Relaxed structures: Pb3SnS4

A uniaxial stress strained Pb3SnS4 along [001]. Positive strain is tensile. Indices refer to the conventional cell of the ordered crystal (C2/c). On the cubic axes of the simpler crystal in which Sn and Pb aren't told apart, [001] is of the type <211>. The atoms and the rest of the lattice relaxed, so that the only stress is the imposed one.

Pb3SnS4 (C2/c), relaxed in N12 (VASP):
{"group": "C2/c", "cell": {"a": 14.448, "b": 8.39, "c": 7.216, "beta": 109.55}, "sites": [["Pb", "4e", 0, 0.1188, 0.25], ["Pb", "8f", 0.2497, 0.1215, 0.7513], ["S", "8f", 0.1206, 0.3884, 0.4978], ["S", "8f", 0.1257, 0.1186, 0.9999], ["Sn", "4e", 0, 0.3875, 0.75]]}

Pb3SnS4 (C2/c), -0.5% uniaxial strain along [001], relaxed in PBEsol (VASP):
{"group": "C2/c", "cell": {"a": 14.383, "b": 8.296, "c": 7.137, "beta": 109.47}, "sites": [["Pb", "4e", 0, 0.1256, 0.25], ["Pb", "8f", 0.2496, 0.125, 0.7461], ["S", "8f", 0.1216, 0.3799, 0.5011], ["S", "8f", 0.1239, 0.1298, 0.9959], ["Sn", "4e", 0, 0.376, 0.75]]}

Pb3SnS4 (C2/c), -0.5% uniaxial strain along [001], relaxed in r2SCAN (VASP):
{"group": "C2/c", "cell": {"a": 14.572, "b": 8.407, "c": 7.231, "beta": 109.47}, "sites": [["Pb", "4e", 0, 0.1256, 0.25], ["Pb", "8f", 0.25, 0.1249, 0.7483], ["S", "8f", 0.1217, 0.38, 0.5006], ["S", "8f", 0.1241, 0.1285, 0.9966], ["Sn", "4e", 0, 0.377, 0.75]]}

Pb3SnS4 (C2/c), -0.5% uniaxial strain along [001], relaxed in N12 (VASP):
{"group": "C2/c", "cell": {"a": 14.475, "b": 8.402, "c": 7.18, "beta": 109.55}, "sites": [["Pb", "4e", 0, 0.1189, 0.25], ["Pb", "8f", 0.2497, 0.1215, 0.7511], ["S", "8f", 0.1205, 0.3886, 0.4978], ["S", "8f", 0.1257, 0.1184, 0.9999], ["Sn", "4e", 0, 0.3875, 0.75]]}

Pb3SnS4 (C2/c), -1% uniaxial strain along [001], relaxed in PBEsol (VASP):
{"group": "C2/c", "cell": {"a": 14.421, "b": 8.304, "c": 7.101, "beta": 109.48}, "sites": [["Pb", "4e", 0, 0.1257, 0.25], ["Pb", "8f", 0.2496, 0.125, 0.7461], ["S", "8f", 0.1215, 0.38, 0.5011], ["S", "8f", 0.1239, 0.1297, 0.9959], ["Sn", "4e", 0, 0.3761, 0.75]]}

Pb3SnS4 (C2/c), -1% uniaxial strain along [001], relaxed in r2SCAN (VASP):
{"group": "C2/c", "cell": {"a": 14.602, "b": 8.417, "c": 7.195, "beta": 109.48}, "sites": [["Pb", "4e", 0, 0.1256, 0.25], ["Pb", "8f", 0.25, 0.125, 0.7483], ["S", "8f", 0.1217, 0.3801, 0.5006], ["S", "8f", 0.1241, 0.1284, 0.9967], ["Sn", "4e", 0, 0.3771, 0.75]]}

Pb3SnS4 (C2/c), -1% uniaxial strain along [001], relaxed in N12 (VASP):
{"group": "C2/c", "cell": {"a": 14.503, "b": 8.413, "c": 7.144, "beta": 109.56}, "sites": [["Pb", "4e", 0, 0.1188, 0.25], ["Pb", "8f", 0.2497, 0.1214, 0.7511], ["S", "8f", 0.1205, 0.3889, 0.4978], ["S", "8f", 0.1258, 0.1182, 0], ["Sn", "4e", 0, 0.3877, 0.75]]}

Pb3SnS4 (C2/c), -1.5% uniaxial strain along [001], relaxed in PBEsol (VASP) (doubtful: two programs disagree under PBEsol):
{"group": "C2/c", "cell": {"a": 14.467, "b": 8.314, "c": 7.066, "beta": 109.5}, "sites": [["Pb", "4e", 0, 0.1257, 0.25], ["Pb", "8f", 0.2496, 0.125, 0.7462], ["S", "8f", 0.1215, 0.38, 0.501], ["S", "8f", 0.1239, 0.1297, 0.996], ["Sn", "4e", 0, 0.3762, 0.75]]}

Pb3SnS4 (C2/c), -1.5% uniaxial strain along [001], relaxed in r2SCAN (VASP) (doubtful: two programs disagree under PBEsol):
{"group": "C2/c", "cell": {"a": 14.63, "b": 8.428, "c": 7.159, "beta": 109.49}, "sites": [["Pb", "4e", 0, 0.1256, 0.25], ["Pb", "8f", 0.25, 0.125, 0.7482], ["S", "8f", 0.1216, 0.3803, 0.5005], ["S", "8f", 0.1242, 0.1283, 0.9968], ["Sn", "4e", 0, 0.3772, 0.75]]}

Pb3SnS4 (C2/c), -1.5% uniaxial strain along [001], relaxed in N12 (VASP):
{"group": "C2/c", "cell": {"a": 14.531, "b": 8.424, "c": 7.108, "beta": 109.56}, "sites": [["Pb", "4e", 0, 0.1189, 0.25], ["Pb", "8f", 0.2497, 0.1215, 0.7509], ["S", "8f", 0.1204, 0.3889, 0.4978], ["S", "8f", 0.1258, 0.1182, 0], ["Sn", "4e", 0, 0.3876, 0.75]]}

Pb3SnS4 (C2/c), -1.5% uniaxial strain along [001], other dimensions held, relaxed in PBEsol (VASP):
{"group": "C2/c", "cell": {"a": 14.328, "b": 8.286, "c": 7.065, "beta": 109.19}, "sites": [["Pb", "4e", 0, 0.1256, 0.25], ["Pb", "8f", 0.2495, 0.125, 0.7456], ["S", "8f", 0.1214, 0.3801, 0.5011], ["S", "8f", 0.1239, 0.1299, 0.9958], ["Sn", "4e", 0, 0.376, 0.75]]}

Pb3SnS4 (C2/c), -1.5% uniaxial strain along [001], other dimensions held, relaxed in r2SCAN (VASP):
{"group": "C2/c", "cell": {"a": 14.518, "b": 8.397, "c": 7.159, "beta": 109.2}, "sites": [["Pb", "4e", 0, 0.1256, 0.25], ["Pb", "8f", 0.2499, 0.125, 0.7476], ["S", "8f", 0.1216, 0.3801, 0.5007], ["S", "8f", 0.1241, 0.1287, 0.9965], ["Sn", "4e", 0, 0.3768, 0.75]]}

Pb3SnS4 (C2/c), -1.5% uniaxial strain along [001], other dimensions held, relaxed in N12 (VASP):
{"group": "C2/c", "cell": {"a": 14.417, "b": 8.341, "c": 7.108, "beta": 109.21}, "sites": [["Pb", "4e", 0, 0.1249, 0.25], ["Pb", "8f", 0.25, 0.3754, 0.2513], ["S", "8f", 0.1215, 0.381, 0.5003], ["S", "8f", 0.1243, 0.1276, 0.997], ["Sn", "4e", 0, 0.3782, 0.75]]}
